Relaxed structures: Cr2O3

A uniaxial stress strained Cr2O3 along [0001]. Positive strain is tensile. The atoms and the rest of the lattice relaxed, so that the only stress is the imposed one.

Cr2O3 (R-3c), -0.75% uniaxial strain along [0001], spin-polarized, relaxed in PBEsol (VASP):
{"group": "R-3c", "cell": {"a": 4.863, "c": 13.632}, "sites": [["Cr", "12c", 0, 0, 0.1559], ["O", "18e", 0, 0.3148, 0.25]]}

Cr2O3 (R-3c), -1.5% uniaxial strain along [0001], spin-polarized, relaxed in PBEsol (VASP):
{"group": "R-3c", "cell": {"a": 4.879, "c": 13.529}, "sites": [["Cr", "12c", 0, 0, 0.1556], ["O", "18e", 0, 0.3145, 0.25]]}

Cr2O3 (R-3c), -2.25% uniaxial strain along [0001], spin-polarized, relaxed in PBEsol (VASP):
{"group": "R-3c", "cell": {"a": 4.894, "c": 13.426}, "sites": [["Cr", "12c", 0, 0, 0.1553], ["O", "18e", 0, 0.3141, 0.25]]}

Cr2O3 (R-3c), -2.25% uniaxial strain along [0001], other dimensions held, spin-polarized, relaxed in PBEsol (VASP):
{"group": "R-3c", "cell": {"a": 4.847, "c": 13.426}, "sites": [["Cr", "12c", 0, 0, 0.1559], ["O", "18e", 0, 0.3163, 0.25]]}
